Relaxed structures: Cu2MgSiO4

Hydrostatic pressure was applied to Cu2MgSiO4. The atoms and the lattice relaxed at each pressure.

Cu2MgSiO4 (P-3m1), at 3 GPa, relaxed in PBE (Quantum ESPRESSO):
{"group": "P-3m1", "cell": {"a": 2.921, "c": 11.625}, "sites": [["Cu", "2d", "1/3", "2/3", 0.2477], ["Mg", "1a", 0, 0, 0], ["O", "2d", "1/3", "2/3", 0.096], ["O", "2d", "1/3", "2/3", 0.4241], ["Si", "1b", 0, 0, 0.5]]}

Cu2MgSiO4 (P-3m1), at 6 GPa, relaxed in PBE (Quantum ESPRESSO):
{"group": "P-3m1", "cell": {"a": 2.895, "c": 11.585}, "sites": [["Cu", "2d", "1/3", "2/3", 0.248], ["Mg", "1a", 0, 0, 0], ["O", "2d", "1/3", "2/3", 0.0962], ["O", "2d", "1/3", "2/3", 0.4239], ["Si", "1b", 0, 0, 0.5]]}

Cu2MgSiO4 (P-3m1), at 9 GPa, relaxed in PBE (Quantum ESPRESSO):
{"group": "P-3m1", "cell": {"a": 2.87, "c": 11.551}, "sites": [["Cu", "2d", "1/3", "2/3", 0.2482], ["Mg", "1a", 0, 0, 0], ["O", "2d", "1/3", "2/3", 0.0964], ["O", "2d", "1/3", "2/3", 0.4236], ["Si", "1b", 0, 0, 0.5]]}
